Relaxed structures: W2S3Se

In W2S3Se, one Se atom in 4 was replaced by As, I or Bi. All runs used one cell of 24 atoms, in which the atoms and the lattice relaxed.

As substituting for Se in W2S3Se (Pmn21), 1 in 4, relaxed in PBE+D3(BJ) (VASP):
24
Lattice="3.186 -0.0022 -5.5214 -3.186 -0.0022 -5.5214 0 12.2108 0.0052" pbc="T T T"
S -0.002 4.555 -9.203
S 0.007 7.681 -9.198
W 0.018 12.192 -9.196
Se 0.006 1.72 -7.355
W -0.001 6.12 -7.36
S -0.003 10.655 -7.359
S -1.593 4.558 -6.436
S 1.593 4.562 -6.433
S -1.593 7.686 -6.438
S 1.593 7.683 -6.444
W -1.593 12.187 -6.427
W 1.593 12.186 -6.441
S -1.593 1.53 -4.604
S 1.593 1.512 -4.61
W -1.593 6.12 -4.599
W 1.593 6.127 -4.597
As -1.593 10.421 -4.602
Se 1.593 10.468 -4.594
S 0.002 4.557 -3.682
S -0.007 7.684 -3.677
W -0.018 12.194 -3.675
Se -0.006 1.722 -1.833
W 0.001 6.122 -1.839
S 0.003 10.657 -1.838

I substituting for Se in W2S3Se (Pmn21), 1 in 4, spin-polarized, relaxed in PBE+D3(BJ) (VASP):
24
Lattice="3.1894 -0.0021 -5.5068 -3.1894 -0.0021 -5.5068 0 12.5436 0.0047" pbc="T T T"
W -0.021 0.069 -9.166
S 0.001 4.663 -9.184
S -0.007 7.795 -9.173
Se -0.004 1.812 -7.34
W 0.003 6.228 -7.341
S 0 11.053 -7.336
W -1.595 0.066 -6.439
W 1.595 0.053 -6.416
S -1.595 4.667 -6.42
S 1.595 4.666 -6.421
S -1.595 7.798 -6.438
S 1.595 7.808 -6.429
S -1.595 1.586 -4.584
S 1.595 1.623 -4.581
W -1.595 6.239 -4.59
W 1.595 6.234 -4.592
I -1.595 10.55 -4.585
Se 1.595 10.843 -4.58
W 0.021 0.071 -3.66
S -0.001 4.665 -3.677
S 0.007 7.797 -3.666
Se 0.004 1.814 -1.833
W -0.003 6.23 -1.835
S 0 11.055 -1.829

Bi substituting for Se in W2S3Se (Pmn21), 1 in 4, spin-polarized, relaxed in PBE+D3(BJ) (VASP):
24
Lattice="3.1738 -0.0066 -5.5211 -3.1738 -0.0066 -5.5211 0 12.7059 0.0151" pbc="T T T"
W 0.022 0.109 -9.196
S 0.002 4.707 -9.201
S -0.009 7.838 -9.191
Se 0.001 1.843 -7.364
W 0.002 6.272 -7.357
S 0.004 11.258 -7.339
S -1.587 7.842 -6.452
W -1.587 0.104 -6.423
W 1.587 0.088 -6.44
S -1.587 4.713 -6.428
S 1.587 4.71 -6.43
S 1.587 7.853 -6.441
S 1.587 1.639 -4.6
S -1.587 1.653 -4.597
W -1.587 6.288 -4.597
W 1.587 6.28 -4.6
Bi -1.587 10.591 -4.589
Se 1.587 11.046 -4.59
W -0.022 0.115 -3.675
S -0.002 4.714 -3.68
S 0.009 7.845 -3.67
Se -0.001 1.849 -1.843
W -0.002 6.279 -1.836
S -0.004 11.265 -1.818
